Cubic Hf3ZrCo4Ni4Zn4 from first principles

Hf3ZrCo4Ni4Zn4 was modelled from ZrCoNiZn (F-43m) by replacing 75% of the Zr by Hf in an ordered pattern.

Structure relaxed by r2SCAN in our DFT code. Also run on that structure: the hybrid HSE06 (our DFT code). Relaxed separately: PBEsol (our DFT code) and the machine-learned potential PET-OMat-S.

Computing times, on virtual CPUs of a shared AMD EPYC server
Method | k-points | One run
r2SCAN (our DFT code) | 6×6×6 | 2.1 min on 1 CPU
r2SCAN (VASP) | 6×6×6 | not given
PBEsol (our DFT code) | 6×6×6 | 65 s on 1 CPU
MS-B86bl (VASP) | 6×6×6 | not given
r2SCAN+rVV10 (our DFT code) | 6×6×6 | 74 s on 1 CPU
HSE06 (our DFT code) | 6×6×6 | 63 s on 16 CPUs
PET-OMat-S | n/a | under 1 s on 1 CPU
One run is the wall time to compute the 16-atom cell from scratch, at fixed geometry with those k-points, plus any analysis of its bands, orbitals and charges, which differs between methods.

The properties listed below are for a state with no moment on Co or Ni. HSE06 tends to make a metal's bands too wide and its moments too large, so a GGA is often nearer to measurement. The density of states is a broadened average over interpolated bands, and can be 20% or more from the value at the Fermi level itself. The k-mesh alone can make changes of about 3% in the density of states, so its trend here is hardly resolved.

data_Hf3ZrCo4Ni4Zn4
_symmetry_space_group_name_H-M 'P-43m'
_symmetry_Int_Tables_number 215
_cell_length_a 5.99
_cell_length_b 5.99
_cell_length_c 5.99
_cell_angle_alpha 90
_cell_angle_beta 90
_cell_angle_gamma 90
loop_
_atom_site_label
_atom_site_fract_x
_atom_site_fract_y
_atom_site_fract_z
Co1 0.2489 0.2489 0.7511
Ni1 0.2488 0.2488 0.2488
Zn1 0 0.5 0.5
Zn2 0 0 0
Hf1 0 0 0.5
Zr1 0.5 0.5 0.5

Property | r2SCAN | HSE06 | PBEsol | PET-OMat-S
Formation energy (eV/atom) | −0.284 | n/a | −0.353 | −0.351
Volume per atom (Å³) | 13.43 | n/a | 13.26 | 13.82
Bulk modulus (GPa) | n/a | n/a | n/a | 150
Density of states within 0.4 eV of E_F (states/eV per atom) | 0.68 | 0.54 | 0.71 | n/a

It has no band gap in r2SCAN, and the states at the Fermi level are mainly Co d and Ni d. It has none in HSE06 either.

At 0 K, PET-OMat-S finds no imaginary vibration at the zone centre.